Relaxed structures: Cr4Fe

In Cr4Fe, every Cr atom was replaced by Mn, Mo or W. Each began in the structure of Cr4Fe, and the atoms and the lattice relaxed within its symmetry.

Cr4Fe (I4/m), spin-polarized, relaxed in PBEsol (Quantum ESPRESSO):
{"group": "I4/m", "cell": {"a": 6.248, "c": 2.821}, "sites": [["Cr", "8h", 0.1051, 0.6966, 0.5], ["Fe", "2a", 0, 0, 0]]}

Mn4Fe (I4/m), spin-polarized, relaxed in r2SCAN (VASP):
{"group": "I4/m", "cell": {"a": 6.081, "c": 2.975}, "sites": [["Fe", "2a", 0, 0, 0], ["Mn", "8h", 0.0975, 0.6995, 0.5]]}

W4Fe (I4/m), spin-polarized, relaxed in PBEsol (Quantum ESPRESSO):
{"group": "I4/m", "cell": {"a": 6.885, "c": 3.135}, "sites": [["Fe", "2a", 0, 0, 0], ["W", "8h", 0.1, 0.7037, 0.5]]}

W4Fe (I4/m), held on the lattice of Cr4Fe, spin-polarized, relaxed in r2SCAN (VASP):
{"group": "I4/m", "cell": {"a": 6.298, "c": 2.844}, "sites": [["Fe", "2a", 0, 0, 0], ["W", "8h", 0.0979, 0.7069, 0.5]]}

W4Fe (I4/m), held on the lattice of Cr4Fe, spin-polarized, relaxed in PBEsol (Quantum ESPRESSO):
{"group": "I4/m", "cell": {"a": 6.248, "c": 2.821}, "sites": [["Fe", "2a", 0, 0, 0], ["W", "8h", 0.0978, 0.7066, 0.5]]}
